Crystal record: Ni3Ge4 (R-3m)

Ni3Ge4 was modelled from Ir3Sn4 (R-3m) by replacing Sn by Ge, then replacing Ir by Ni.

Method
We optimised the atoms and lattice with plane-wave r2SCAN in VASP, keeping the symmetry. For comparison we relaxed it with PBEsol (VASP) and the machine-learned potential SevenNet-l3i5.

Computing times, on virtual CPUs of a shared AMD EPYC server
Method | k-points | One run
r2SCAN (VASP) | 12×12×12 | not given
r2SCAN (GPAW) | 12×12×12 | 46 min on 8 CPUs
PBEsol (VASP) | 12×12×12 | not given
SevenNet-l3i5 | n/a | under 1 s on 1 CPU
PBEsol+DMFT (w2dynamics) | 10×10×10 | not given
One run is the wall time to compute the 7-atom cell from scratch, at fixed geometry with those k-points, plus any analysis of its bands, orbitals and charges, which differs between methods. DMFT's k-points and times are for primitive cells, which can have fewer atoms, and one run covers its bands and all the iterations of its loop.

The properties listed below are for a state with no moment on Ni. The density of states is a broadened average over interpolated bands, and can be 20% or more from the value at the Fermi level itself.

Properties
Property | r2SCAN | PBEsol | SevenNet-l3i5
Formation energy (eV/atom) | −0.190 | −0.284 | −0.235
Volume per atom (Å³) | 14.32 | 14.22 | 14.60
Bulk modulus (GPa) | n/a | n/a | 129
Density of states at E_F (states/eV per atom) | 0.33 | 0.35 | n/a

It has no band gap in r2SCAN. Dynamical mean-field theory (PBEsol+DMFT in w2dynamics; U = 8.5 eV and J = 0.93 eV on Ni d) describes the paramagnet at 600 K. Such results depend on U and J. The paramagnet is a Fermi liquid. It has a mass enhancement of 1.1 and no large unscreened d moment.

Stability
At 0 K, SevenNet-l3i5 finds no imaginary vibration in a supercell of 28 atoms.

Structure
The crystal is trigonal (R-3m). Its primitive cell in fractional coordinates:
a, b, c = 3.748, 3.748, 8.524 Å; α, β, γ = 102.7°, 90°, 120°
Ge 0.802 0.604 0.406
Ge 0.198 0.396 0.594
Ge 0.6197 0.2395 0.8592
Ge 0.3803 0.7605 0.1408
Ni 0 0 0
Ni 0.9024 0.8048 0.7072
Ni 0.0976 0.1952 0.2928